Crystal record: Cs2NaVO4 (P21/m)

The starting structure is Materials Project mp-19447.

Method
VASP relaxed the atoms and the lattice in PBE+U, with PBE PAW potentials (O, Na_pv, V_pv, Cs_sv), a 520 eV cutoff, Gaussian smearing of 0.05 eV, U = 3.25 eV on V d and 4×4×3 k-points along the computed cell's own vectors. r2SCAN was run once at that geometry, with no U, from the same starting spins. The spins are collinear and spin–orbit coupling is left out, so no moment has an orbital part. An atom's moment is the part within a sphere round it, so the atoms' moments needn't add up to the cell's.

Computing times, on virtual CPUs of a shared Intel Xeon server
Method | k-points | Work | Runs | Total CPU time
PBE+U (VASP) | 4×4×3 | 1 cell of 16 atoms, relaxed | 3 | 53 min
r2SCAN (VASP) | 4×4×3 | 1 cell of 16 atoms, fixed geometry | 1 | 46 min
A total includes any relaxation, mostly from another method's geometry, and further runs for band edges, spin states, other properties or references, whose cells and meshes can differ.

The PBE+U formation energy is against the pure elements, each relaxed by the same method but with no U on V. It includes the fitted corrections of Wang et al. (2021) that the Materials Project uses: −0.687 eV for each O and −1.700 eV for each V. In a test on known compounds, such values lay typically 0.05 eV per atom from measured enthalpies, and over 0.18 in one case of ten. It doesn't show whether the crystal is stable against other compounds.

Structure
The crystal is monoclinic (P21/m). Its 16-atom cell in extended XYZ format, in Å:
16
Lattice="6.1958 0 -0.002 0 6.2878 0 -0.4628 0 8.4168" pbc="T T T"
O 0.918 6.129 1.388
O 4.815 2.985 7.027
O 4.815 0.159 7.027
O 0.918 3.303 1.388
O 2.32 1.572 6.883
O 4.094 1.572 4.637
O 3.413 4.716 1.532
O 1.64 4.716 3.778
Na 0.336 1.572 8.183
Na 5.397 4.716 0.232
V 1.73 4.716 2.036
V 4.003 1.572 6.379
Cs 4.711 4.716 4.329
Cs 1.022 1.572 4.085
Cs 3.922 1.572 1.517
Cs 1.811 4.716 6.898

Spin moments in μB, in the same order of atoms:
PBE+U: 0.00 0.00 0.00 0.00 0.00 0.00 0.00 0.00 0.00 0.00 0.00 0.00 0.00 0.00 0.00 0.00
r2SCAN: 0.00 0.00 0.00 0.00 0.00 0.00 0.00 0.00 0.00 0.00 0.00 0.00 0.00 0.00 0.00 0.00

Results
Net spin moment of the 16-atom cell: PBE+U gives 0.00 μB, r2SCAN gives 0.00 μB
Formation energy: PBE+U gives −2.309 eV/atom
Volume: PBE+U gives 20.49 Å³ per atom

In PBE+U the state given has no atom with a moment of 0.1 μB or more, and a gap at the computed k-points. Its spins started with sizes of 3 μB on V. The crystal was first relaxed from a start with parallel spins, and one other pattern of signs was then tried at that geometry. That ended with much the same moments as the first. An order that wasn't tried may lie lower. The relaxation kept the symmetry of the atoms and their starting spins. Any distortions of under 0.02 Å were then averaged out.